Trigonal CdMgZn4Se6 from first principles

CdMgZn4Se6 was derived from CdZn5O6 (P3m1; itself made from ZnO by substitution) by replacing O by S, then replacing S by Se, then replacing 20% of the Zn by Mg in an ordered pattern.

Method
Our DFT code relaxed the cell in LDA, with our DFT code's soft PAW datasets, plane waves to 420 eV, Gaussian smearing of 0.02 eV. That geometry also served for the hybrid HSE03 (VASP). A copy was also relaxed with the machine-learned potential SevenNet-0.

Computing times, on virtual CPUs of a shared Intel Xeon (Granite Rapids) server
Method | k-points | One run
LDA (our DFT code) | 7×7×1 | 2 min on 1 CPU
r2SCAN+D4 (our DFT code) | 7×7×1 | 52 s on 1 CPU
HSE03 (VASP) | 4×4×1 | not given
SevenNet-0 | n/a | under 1 s on 1 CPU
One run is the wall time to compute the 12-atom cell from scratch, at fixed geometry with those k-points, plus any analysis of its bands, orbitals and charges, which differs between methods.

Structure
data_CdMgZn4Se6
_symmetry_space_group_name_H-M 'P3m1'
_symmetry_Int_Tables_number 156
_cell_length_a 4.004
_cell_length_b 4.004
_cell_length_c 19.916
_cell_angle_alpha 90
_cell_angle_beta 90
_cell_angle_gamma 120
loop_
_atom_site_label
_atom_site_fract_x
_atom_site_fract_y
_atom_site_fract_z
Se1 0.6667 0.3333 0.2876
Se2 0.3333 0.6667 0.113
Se3 0.6667 0.3333 0.6325
Se4 0.3333 0.6667 0.4723
Se5 0.6667 0.3333 0.9532
Se6 0.3333 0.6667 0.7928
Mg1 0.6667 0.3333 0.1602
Zn1 0.3333 0.6667 0.9921
Zn2 0.6667 0.3333 0.5111
Zn3 0.6667 0.3333 0.8318
Zn4 0.3333 0.6667 0.6715
Cd1 0.3333 0.6667 0.3425

Stability
At 0 K, LDA finds no imaginary vibration at the zone centre. Its LDA energy of mixing from CdZn5Se6 and CdMg5Se6 in the P3m1 structure is +7 meV/atom.

Properties
Band gap (eV): LDA gives 1.06, HSE03 gives 2.18
Formation energy (eV/atom): LDA gives −0.719, SevenNet-0 gives −0.779
Volume per atom (Å³): LDA gives 23.04, SevenNet-0 gives 25.21
Bulk modulus (GPa): LDA gives 64, SevenNet-0 gives 51

In LDA the gap is direct; the valence edge is mainly Se p; the conduction edge is mainly Zn s and Se s.